Relaxed structures: NbWRu2Co2

In NbWRu2Co2, every Co atom was replaced by Ni or Rh. Each began in the structure of NbWRu2Co2, and the atoms and the lattice relaxed within its symmetry.

NbWRu2Co2 (Imm2), spin-polarized, unstable to distortion according to a learned potential, relaxed in PBEsol:
{"group": "Imm2", "cell": {"a": 4.749, "b": 4.959, "c": 6.836}, "sites": [["Co", "4c", 0.2497, 0.5, 0.8767], ["Nb", "2a", 0, 0, 0.0055], ["Ru", "4d", 0, 0.2503, 0.6253], ["W", "2b", 0, 0.5, 0.2406]]}

NbWRu2Co2 (Imm2), spin-polarized, unstable to distortion according to a learned potential, relaxed in HSE06:
{"group": "Imm2", "cell": {"a": 4.72, "b": 5.233, "c": 6.808}, "sites": [["Co", "4c", 0.2492, 0.5, 0.8751], ["Nb", "2a", 0, 0, 0.0033], ["Ru", "4d", 0, 0.2487, 0.6251], ["W", "2b", 0, 0.5, 0.2464]]}

NbWRu2Ni2 (Imm2), unstable to distortion according to a learned potential, relaxed in PBEsol:
{"group": "Imm2", "cell": {"a": 4.691, "b": 4.986, "c": 6.94}, "sites": [["Nb", "2a", 0, 0, 0.0053], ["Ni", "4c", 0.2497, 0.5, 0.876], ["Ru", "4d", 0, 0.2496, 0.6252], ["W", "2b", 0, 0.5, 0.2423]]}

NbWRu2Ni2 (Imm2), unstable to distortion according to a learned potential, relaxed in HSE06:
{"group": "Imm2", "cell": {"a": 4.672, "b": 4.974, "c": 7.003}, "sites": [["Nb", "2a", 0, 0, 0.0104], ["Ni", "4c", 0.25, 0.5, 0.8762], ["Ru", "4d", 0, 0.2489, 0.6255], ["W", "2b", 0, 0.5, 0.2363]]}

NbWRu2Rh2 (Imm2), unstable to distortion according to a learned potential, relaxed in PBEsol:
{"group": "Imm2", "cell": {"a": 4.966, "b": 5.019, "c": 7.15}, "sites": [["Nb", "2a", 0, 0, 0.0033], ["Rh", "4d", 0, 0.2493, 0.3749], ["Ru", "4c", 0.2494, 0, 0.6249], ["W", "2b", 0, 0.5, 0.7471]]}

NbWRu2Rh2 (Imm2), unstable to distortion according to a learned potential, relaxed in HSE06:
{"group": "Imm2", "cell": {"a": 4.926, "b": 5.044, "c": 7.236}, "sites": [["Nb", "2a", 0, 0, 0.9905], ["Rh", "4d", 0, 0.2485, 0.386], ["Ru", "4c", 0.2495, 0, 0.6366], ["W", "2b", 0, 0.5, 0.7142]]}

NbWRu2Rh2 (Imm2), held on the lattice of NbWRu2Co2, relaxed in r2SCAN:
{"group": "Imm2", "cell": {"a": 4.748, "b": 5.099, "c": 6.875}, "sites": [["Nb", "2a", 0, 0, 0.0005], ["Rh", "4c", 0.2498, 0, 0.3748], ["Ru", "4d", 0, 0.2488, 0.6248], ["W", "2b", 0, 0.5, 0.2504]]}

NbWRu2Rh2 (Imm2), held on the lattice of NbWRu2Co2, relaxed in PBEsol:
{"group": "Imm2", "cell": {"a": 4.749, "b": 4.959, "c": 6.836}, "sites": [["Nb", "2a", 0, 0, 0.0011], ["Rh", "4c", 0.2498, 0, 0.3749], ["Ru", "4d", 0, 0.2494, 0.6247], ["W", "2b", 0, 0.5, 0.2496]]}

NbWRu2Rh2 (Imm2), held on the lattice of NbWRu2Co2, relaxed in HSE06:
{"group": "Imm2", "cell": {"a": 4.72, "b": 5.235, "c": 6.806}, "sites": [["Nb", "2a", 0, 0, 0.0002], ["Rh", "4c", 0.2495, 0, 0.3744], ["Ru", "4d", 0, 0.2466, 0.6256], ["W", "2b", 0, 0.5, 0.2497]]}
